Relaxed structures: POF

In POF, every P atom was replaced by As or Sb. Each began in the structure of POF, and the atoms and the lattice relaxed within its symmetry.

POF (P21), relaxed in rVV10 (VASP):
{"group": "P2_1", "cell": {"a": 4.529, "b": 4.402, "c": 4.935, "beta": 108.24}, "sites": [["F", "2a", 0.4088, 0.6397, 0.3243], ["O", "2a", 0.1255, 0.2856, 0.9625], ["P", "2a", 0.0593, 0.4974, 0.2229]]}

POF (P21), relaxed in LDA (our DFT code):
{"group": "P2_1", "cell": {"a": 4.507, "b": 4.293, "c": 4.636, "beta": 104.71}, "sites": [["F", "2a", 0.3874, 0.6379, 0.3269], ["O", "2a", 0.123, 0.2877, 0.9572], ["P", "2a", 0.0512, 0.4972, 0.2317]]}

AsOF (P21), relaxed in rVV10 (VASP):
{"group": "P2_1", "cell": {"a": 3.96, "b": 4.494, "c": 5.525, "beta": 95.64}, "sites": [["As", "2a", 0.3469, 0.5282, 0.3055], ["F", "2a", 0.3388, 0.8454, 0.8721], ["O", "2a", 0.2991, 0.2036, 0.4975]]}

AsOF (P21), relaxed in LDA (our DFT code):
{"group": "P2_1", "cell": {"a": 3.874, "b": 4.325, "c": 5.45, "beta": 97.58}, "sites": [["As", "2a", 0.3428, 0.5323, 0.3052], ["F", "2a", 0.3545, 0.8385, 0.8629], ["O", "2a", 0.297, 0.2064, 0.4976]]}
